Relaxed structures: Al8Te2Se5S

A uniaxial stress strained Al8Te2Se5S along [100]. Positive strain is tensile. Indices refer to the conventional cell of the ordered crystal (Pm). The atoms and the rest of the lattice relaxed, so that the only stress is the imposed one.

Al8Te2Se5S (Pm), +1.5% uniaxial strain along [100], relaxed in PBE+D3(BJ) (VASP):
{"group": "Pm", "cell": {"a": 6.65, "b": 3.784, "c": 16.526, "beta": 90.43}, "sites": [["Al", "1a", 0.1667, 0, 0.3272], ["Al", "1a", 0.1776, 0, 0.1727], ["Al", "1a", 0.8187, 0, 0.6703], ["Al", "1a", 0.8268, 0, 0.8254], ["Al", "1b", 0.3308, 0.5, 0.8251], ["Al", "1b", 0.3338, 0.5, 0.6703], ["Al", "1b", 0.6639, 0.5, 0.1744], ["Al", "1b", 0.6809, 0.5, 0.3288], ["S", "1b", 0.658, 0.5, 0.6117], ["Se", "1a", 0.156, 0, 0.6035], ["Se", "1a", 0.1621, 0, 0.893], ["Se", "1a", 0.8442, 0, 0.3977], ["Se", "1b", 0.3388, 0.5, 0.1039], ["Se", "1b", 0.6618, 0.5, 0.8947], ["Te", "1a", 0.8367, 0, 0.0891], ["Te", "1b", 0.3432, 0.5, 0.4123]]}

Al8Te2Se5S (Pm), +3% uniaxial strain along [100], relaxed in PBE+D3(BJ) (VASP):
{"group": "Pm", "cell": {"a": 6.749, "b": 3.773, "c": 16.457, "beta": 90.39}, "sites": [["Al", "1a", 0.1671, 0, 0.3275], ["Al", "1a", 0.1791, 0, 0.1724], ["Al", "1a", 0.8172, 0, 0.67], ["Al", "1a", 0.8258, 0, 0.8257], ["Al", "1b", 0.3299, 0.5, 0.8252], ["Al", "1b", 0.3325, 0.5, 0.6698], ["Al", "1b", 0.6645, 0.5, 0.1742], ["Al", "1b", 0.6821, 0.5, 0.3292], ["S", "1b", 0.6555, 0.5, 0.6117], ["Se", "1a", 0.1534, 0, 0.6036], ["Se", "1a", 0.1595, 0, 0.8927], ["Se", "1a", 0.8467, 0, 0.3978], ["Se", "1b", 0.3419, 0.5, 0.1039], ["Se", "1b", 0.6591, 0.5, 0.8946], ["Te", "1a", 0.8399, 0, 0.0894], ["Te", "1b", 0.3458, 0.5, 0.4121]]}

Al8Te2Se5S (Pm), +4.5% uniaxial strain along [100], relaxed in PBE+D3(BJ) (VASP):
{"group": "Pm", "cell": {"a": 6.847, "b": 3.763, "c": 16.389, "beta": 90.36}, "sites": [["Al", "1a", 0.1685, 0, 0.3278], ["Al", "1a", 0.1816, 0, 0.1721], ["Al", "1a", 0.8149, 0, 0.6698], ["Al", "1a", 0.8236, 0, 0.826], ["Al", "1b", 0.3279, 0.5, 0.8254], ["Al", "1b", 0.3305, 0.5, 0.6694], ["Al", "1b", 0.6661, 0.5, 0.1739], ["Al", "1b", 0.684, 0.5, 0.3295], ["S", "1b", 0.6524, 0.5, 0.6119], ["Se", "1a", 0.1503, 0, 0.6039], ["Se", "1a", 0.1561, 0, 0.8924], ["Se", "1a", 0.85, 0, 0.3978], ["Se", "1b", 0.3458, 0.5, 0.1038], ["Se", "1b", 0.6554, 0.5, 0.8946], ["Te", "1a", 0.8439, 0, 0.0897], ["Te", "1b", 0.3491, 0.5, 0.4119]]}

Al8Te2Se5S (Pm), +4.5% uniaxial strain along [100], other dimensions held, relaxed in PBE+D3(BJ) (VASP):
{"group": "Pm", "cell": {"a": 6.847, "b": 3.797, "c": 16.585, "beta": 90.48}, "sites": [["Al", "1a", 0.1684, 0, 0.3272], ["Al", "1a", 0.1804, 0, 0.173], ["Al", "1a", 0.8157, 0, 0.6706], ["Al", "1a", 0.8249, 0, 0.8253], ["Al", "1b", 0.3287, 0.5, 0.8247], ["Al", "1b", 0.3308, 0.5, 0.6703], ["Al", "1b", 0.6652, 0.5, 0.1744], ["Al", "1b", 0.6835, 0.5, 0.3285], ["S", "1b", 0.6532, 0.5, 0.614], ["Se", "1a", 0.1515, 0, 0.6055], ["Se", "1a", 0.1581, 0, 0.8908], ["Se", "1a", 0.8489, 0, 0.3956], ["Se", "1b", 0.3432, 0.5, 0.1058], ["Se", "1b", 0.6578, 0.5, 0.8927], ["Te", "1a", 0.8416, 0, 0.0914], ["Te", "1b", 0.3482, 0.5, 0.4102]]}
